Monoclinic Cu3CrF7 from first principles

The starting structure is that of NaCu3F7 (C2/c), with the Cu on one of its sites replaced by Cr, and Na replaced by Cu.

Method
VASP relaxed the atoms and the lattice in PBE+U, with PBE PAW potentials (F, Cr_pv, Cu), a 520 eV cutoff, Gaussian smearing of 0.05 eV, U = 3.7 eV on Cr d and 4×4×4 k-points along the computed cell's own vectors. r2SCAN was run once at that geometry, with no U, from the same starting spins. Its potential for Cr has the 3p shell in the core. The spins are collinear and spin–orbit coupling is left out, so no moment has an orbital part. An atom's moment is the part within a sphere round it, so the atoms' moments needn't add up to the cell's. In a test, such moments on V to Ni lay typically 0.2 to 0.4 μB from measured ordered moments. In a test, a search of spin orders like the one below ended with antiparallel spins for three in four known antiferromagnets, and with parallel ones for seven in eight ferromagnets.

Computing times, on virtual CPUs of a shared server
Method | k-points | Work | Runs | Total CPU time
PBE+U (VASP) | 4×4×4 | 1 cell of 22 atoms, relaxed | 20 | 26 h
r2SCAN (VASP) | 4×4×4 | 1 cell of 22 atoms, fixed geometry | 1 | 24 h
A total includes any relaxation, mostly from another method's geometry, and further runs for band edges, spin states, other properties or references, whose cells and meshes can differ.

The atoms moved far, or the cell changed much in shape, as it relaxed. So its bonds may not be those of the starting structure. In a metal, r2SCAN tends to overstate moments. The PBE+U formation energy is against the pure elements, each relaxed by the same method but with no U on Cr. It includes the fitted corrections of Wang et al. (2021) that the Materials Project uses: −0.462 eV for each F and −1.999 eV for each Cr. In a test on known compounds, such values lay typically 0.05 eV per atom from measured enthalpies, and over 0.18 in one case of ten. It doesn't show whether the crystal is stable against other compounds.

Structure
The crystal is monoclinic (C2/c). Its 22-atom cell in fractional coordinates:
a, b, c = 6.935, 6.935, 7.789 Å; α, β, γ = 112.68°, 112.68°, 68.48°
F 0.9931 0.0069 0.25
F 0.0069 0.9931 0.75
F 0.3526 0.3392 0.033
F 0.6608 0.6474 0.467
F 0.6474 0.6608 0.967
F 0.3392 0.3526 0.533
F 0.3089 0.9664 0.1079
F 0.0336 0.6911 0.3921
F 0.0504 0.6888 0.9041
F 0.3112 0.9496 0.5959
F 0.9496 0.3112 0.0959
F 0.6888 0.0504 0.4041
F 0.9664 0.3089 0.6079
F 0.6911 0.0336 0.8921
Cr 0 0 0.5
Cr 0 0 0
Cu 0.5 0.5 0
Cu 0.5 0.5 0.5
Cu 0.5 0 0.5
Cu 0 0.5 0
Cu 0 0.5 0.5
Cu 0.5 0 0

Spin moments in μB, in the same order of atoms:
PBE+U: 0.00 0.00 0.05 −0.05 0.05 −0.05 0.02 −0.02 0.02 −0.02 0.02 −0.02 −0.02 0.02 2.91 −2.91 0.10 −0.10 −0.34 0.34 −0.39 0.39
r2SCAN: 0.00 0.00 0.05 −0.05 0.05 −0.05 0.01 −0.01 0.01 −0.01 0.01 −0.01 −0.01 0.01 2.86 −2.86 0.08 −0.08 −0.36 0.36 −0.42 0.42

Results
Property | Method and value
Net spin moment of the 22-atom cell | PBE+U gives 0.00 μB, r2SCAN gives 0.00 μB
Formation energy | PBE+U gives −2.048 eV/atom
Volume | PBE+U gives 14.01 Å³ per atom

In PBE+U the state given has antiparallel spins that cancel, and no gap or one of under 0.1 eV. Its spins started with sizes of 4 μB on Cr and 1 μB on some of the Cu. The crystal was first relaxed from a start with parallel spins, and two other patterns of signs were then tried at that geometry. The lower lay 4 meV per atom of Cr or Cu below the first state, so it was relaxed in its turn and is the one given. The first had parallel spins, with a net moment of 8.00 μB for this cell. So small a difference leaves the true order open. The relaxation kept the symmetry of the atoms and their starting spins. Any distortions of under 0.02 Å were then averaged out.